Relaxed structures: KP2SbSe6

In KP2SbSe6, one K atom in 4 was replaced by Ca, Sr or Ba. All runs used one cell of 40 atoms, in which the atoms and the lattice relaxed.

KP2SbSe6 (P21), relaxed in r2SCAN:
{"group": "P2_1", "cell": {"a": 6.968, "b": 8.188, "c": 10.143, "beta": 91.46}, "sites": [["K", "2a", 0.1893, 0.5048, 0.0079], ["P", "2a", 0.1923, 0.8043, 0.3251], ["P", "2a", 0.2963, 0.01, 0.1956], ["Sb", "2a", 0.3203, 0.2116, 0.4846], ["Se", "2a", 0.0766, 0.2144, 0.7568], ["Se", "2a", 0.0867, 0.2024, 0.227], ["Se", "2a", 0.1607, 0.9209, 0.5245], ["Se", "2a", 0.3321, 0.9182, 0.0019], ["Se", "2a", 0.412, 0.6089, 0.3254], ["Se", "2a", 0.4389, 0.5848, 0.6922]]}

KP2SbSe6 (P21), relaxed in PBEsol:
{"group": "P2_1", "cell": {"a": 6.844, "b": 7.668, "c": 10.169, "beta": 91.65}, "sites": [["K", "2a", 0.1955, 0.4977, 0.0016], ["P", "2a", 0.1903, 0.7907, 0.3265], ["P", "2a", 0.294, 0.0121, 0.201], ["Sb", "2a", 0.3044, 0.2379, 0.4849], ["Se", "2a", 0.0778, 0.2165, 0.2359], ["Se", "2a", 0.0852, 0.1947, 0.7577], ["Se", "2a", 0.1506, 0.9157, 0.5245], ["Se", "2a", 0.3237, 0.9255, 0.003], ["Se", "2a", 0.4269, 0.5928, 0.3259], ["Se", "2a", 0.4378, 0.5965, 0.6858]]}

Ca substituting for K in KP2SbSe6 (P21), 1 in 4, relaxed in r2SCAN:
40
Lattice="-6.9229 8.1035 -0.0098 -6.9035 -8.0869 0.0571 6.6129 -0.0537 10.0653" pbc="T T T"
Se -2.24 -0.607 0.012
K -8.314 4.154 0.022
Se -4.572 -5.051 0.06
Ca -12.819 0.036 0.116
K -5.508 0.103 0.068
P -4.909 4.241 1.936
P -4.875 -4.196 2.001
Se -6.248 -2.507 2.199
Se -0.567 1.508 2.216
Se -6.349 5.876 2.171
Se -7.518 1.763 2.399
Se -3.098 4.834 3.104
Se -3.078 -3.559 3.165
P -5.731 -5.806 3.345
Se -10.978 0.707 3.28
Se -4.168 0.975 3.261
P -5.69 2.57 3.255
Sb -4.813 -2.25 4.783
Se -1.258 -0.644 4.842
Se -7.885 -0.767 4.928
Sb -2.351 -6.374 4.964
Sb -4.755 5.845 4.982
Se -6.02 -4.758 5.252
Sb -2.359 1.734 5.269
Se -6.05 3.519 5.26
Se -3.087 -3.227 6.776
P -1.595 -1.624 6.852
Se -4.208 0.698 6.868
Se -2.995 4.937 6.858
P -1.395 6.505 6.877
Se 2.938 0.764 6.956
Se 0.263 -2.287 7.739
Se -0.995 1.606 7.947
Se -6.565 -2.318 8.005
Se -0.61 -6.491 8.061
P -2.498 0.035 8.127
P 4.716 0.116 8.1
K -1.644 -4.029 10.027
Se -3.077 -0.734 10.041
Se 2.022 3.376 10.064

Ca substituting for K in KP2SbSe6 (P21), 1 in 4, relaxed in PBEsol:
40
Lattice="-6.7796 7.7287 -0.0264 -6.7622 -7.7142 0.0348 6.5047 -0.0475 9.9291" pbc="T T T"
Se -9.45 -0.634 0.021
Se -2.142 -0.575 0.038
K -5.361 0.04 0.029
Ca -12.506 0.066 0.012
K -8.143 3.928 0.019
P -4.792 4.026 1.901
P -4.775 -3.984 2.003
Se -0.603 1.356 2.176
Se -6.224 5.694 2.162
Se -6.17 -2.306 2.252
Se -7.427 1.565 2.325
Se -2.997 4.643 3.082
Se -2.974 -3.333 3.158
Se -10.68 0.6 3.188
Se -4.015 0.806 3.218
P -5.575 2.363 3.198
P -5.615 -5.609 3.309
Se -1.18 -0.656 4.718
Sb -4.783 -1.971 4.78
Se -7.691 -0.711 4.756
Sb -2.212 -5.888 4.889
Sb -4.778 5.754 4.864
Se -5.933 -4.568 5.231
Sb -2.177 1.831 5.198
Se -5.987 3.325 5.188
Se -3.057 -3.207 6.706
P -1.519 -1.636 6.725
Se -4.119 0.729 6.743
Se -2.991 4.623 6.716
P -1.349 6.143 6.727
Se 2.82 0.759 6.82
Se 0.365 -2.291 7.61
Se -0.866 1.581 7.741
Se -0.579 -6.095 7.829
Se -6.335 -2.285 7.818
P -2.409 0.022 7.986
P 4.618 0.119 7.953
Se 1.977 -4.823 9.938
K -1.596 -3.843 9.943
Se 1.983 3.213 9.853

Sr substituting for K in KP2SbSe6 (P21), 1 in 4, spin-polarized, relaxed in r2SCAN:
40
Lattice="-6.9621 8.0171 -0.0285 -7.0836 -8.1274 0.0943 6.7043 -0.0293 10.027" pbc="T T T"
Se -2.255 -0.558 0.022
K -5.608 0.038 0.078
Se -9.459 -0.793 0.176
P -4.967 -4.089 1.947
P -4.996 4.11 1.93
Se -0.393 1.517 2.143
Se -6.39 -2.474 2.185
Se -6.423 5.757 2.167
Se -7.608 1.652 2.446
Se -3.154 -3.497 3.124
Se -3.194 4.738 3.09
P -5.786 -5.735 3.248
Se -4.214 -7.315 3.321
Se -4.171 0.902 3.269
P -5.73 2.416 3.261
Se -8.225 -0.825 4.84
Sb -4.836 -2.419 4.891
Se -1.437 -0.694 4.878
Sb -4.925 5.761 4.888
Sb -2.353 -6.418 5.08
Se -6.209 -4.749 5.221
Se -6.109 3.424 5.247
Sb -2.277 1.799 5.345
Se -3.138 -3.342 6.825
Se -3.118 4.889 6.788
P -1.526 6.432 6.783
P -1.665 -1.669 6.885
Se 2.956 0.823 6.927
Se -4.455 0.436 7.244
Se 0.205 -2.36 7.715
Se 0.254 5.595 7.686
Se -0.782 -6.494 7.908
Se -1.059 1.536 7.87
P 4.733 0.155 8.068
P -2.575 -0.059 8.199
Se 2.098 -4.96 10.039
Sr -5.933 -0.132 10.012
Se 2.032 3.334 9.992
K -1.66 4.032 10.014
K -1.731 -4.111 10.069

Sr substituting for K in KP2SbSe6 (P21), 1 in 4, spin-polarized, relaxed in PBEsol:
40
Lattice="-6.7589 7.6311 -0.0509 -6.9362 -7.7879 0.061 6.576 0.0022 9.9421" pbc="T T T"
K -8.228 -3.934 0.05
Se -2.13 -0.523 0.036
K -5.415 -0.045 0.007
K -8.152 3.823 -0.008
Se -9.224 -0.749 0.145
P -4.813 3.882 1.915
P -4.888 -3.925 1.971
Se -0.48 1.352 2.114
Se -6.298 -2.286 2.235
Se -6.238 5.548 2.171
Se -7.462 1.444 2.358
Se -3.07 -3.323 3.147
Se -3.027 4.513 3.102
P -5.73 -5.566 3.245
Se -10.851 0.544 3.231
Se -3.994 0.7 3.243
P -5.583 2.205 3.217
Se -7.956 -0.821 4.706
Se -1.262 -0.699 4.765
Sb -4.851 5.639 4.819
Sb -4.811 -2.138 4.87
Sb -2.262 -5.944 4.992
Se -6.194 -4.575 5.205
Sb -2.16 1.837 5.249
Se -5.987 3.227 5.193
Se -3.038 4.566 6.701
P -1.417 6.088 6.669
Se -3.113 -3.273 6.752
P -1.558 -1.67 6.766
Se 2.841 0.861 6.843
Se -4.286 0.504 7.049
Se 0.321 -2.363 7.626
Se -0.726 -6.113 7.719
Se -6.544 -2.505 7.659
Se -0.877 1.532 7.702
P 4.639 0.191 7.956
P -2.42 -0.036 8.06
Sr -5.775 -0.143 9.842
Se 2.007 -4.711 9.929
Se 2.044 3.182 9.856

Ba substituting for K in KP2SbSe6 (P21), 1 in 4, spin-polarized, relaxed in r2SCAN:
40
Lattice="-6.9737 8.0244 -0.0023 -7.0925 -8.1327 0.1061 6.6865 -0.0201 10.132" pbc="T T T"
Se -4.726 3.438 0.044
K -5.628 0.054 0.1
Se -9.278 -0.752 0.152
P -4.995 -4.053 2.004
P -5.056 4.11 2.039
Se -0.452 1.603 2.225
Se -6.418 -2.44 2.253
Se -6.556 5.676 2.335
Se -7.627 1.627 2.534
Se -3.173 -3.471 3.168
Se -3.256 4.781 3.164
P -5.815 -5.703 3.305
Se -4.167 0.885 3.313
P -5.744 2.379 3.342
Se -4.267 -7.306 3.377
Sb -4.846 -2.394 4.937
Se -8.286 -0.837 4.922
Se -1.427 -0.672 4.938
Sb -5 5.736 5.008
Sb -2.384 -6.435 5.164
Se -6.201 -4.72 5.29
Se -6.1 3.356 5.348
Sb -2.28 1.82 5.398
Se -3.142 -3.313 6.884
P -1.654 -1.653 6.941
Se -3.163 4.877 6.878
P -1.569 6.417 6.853
Se 2.928 0.804 6.977
Se -4.428 0.445 7.345
Se 0.209 5.564 7.732
Se 0.217 -2.358 7.767
Se -0.825 -6.501 7.932
Se -1.033 1.575 7.899
P 4.713 0.141 8.112
P -2.528 -0.031 8.265
Se 4.438 -0.581 10.104
K -1.69 4.004 10.129
Se 2.043 -4.882 10.188
K -1.745 -4.105 10.162
Ba -5.934 -0.204 10.224

Ba substituting for K in KP2SbSe6 (P21), 1 in 4, spin-polarized, relaxed in PBEsol:
40
Lattice="-6.7798 7.6277 -0.0195 -6.9378 -7.7679 0.072 6.5569 0.0081 10.05" pbc="T T T"
K -5.436 -0.021 0.029
K -8.177 3.784 0.01
Se -9.041 -0.698 0.121
P -4.922 -3.869 2.029
P -4.874 3.887 2.027
Se -0.537 1.408 2.196
Se -6.336 -2.236 2.303
Se -6.368 5.474 2.342
Se -7.489 1.434 2.453
Se -3.095 -3.275 3.191
Se -3.082 4.552 3.175
P -5.756 -5.523 3.299
Se -10.913 0.568 3.314
Se -3.995 0.691 3.294
P -5.603 2.175 3.305
Se -8.012 -0.818 4.796
Se -1.258 -0.674 4.835
Sb -4.819 -2.098 4.916
Sb -4.912 5.619 4.938
Sb -2.28 -5.944 5.079
Se -6.199 -4.538 5.27
Sb -2.158 1.863 5.305
Se -5.988 3.175 5.297
P -1.464 6.058 6.747
Se -3.129 -3.239 6.814
P -1.553 -1.655 6.831
Se -3.087 4.54 6.791
Se 2.821 0.836 6.892
Se -4.258 0.526 7.145
Se 0.342 5.237 7.649
Se 0.325 -2.358 7.691
Se -0.857 1.576 7.742
Se -0.758 -6.106 7.762
P 4.62 0.166 8.01
P -2.375 -0.005 8.127
Se 4.418 -0.526 10.038
Ba -5.756 -0.202 10.049
Se 1.963 3.27 10.047
Se 1.949 -4.606 10.081
K -1.678 -3.926 10.09
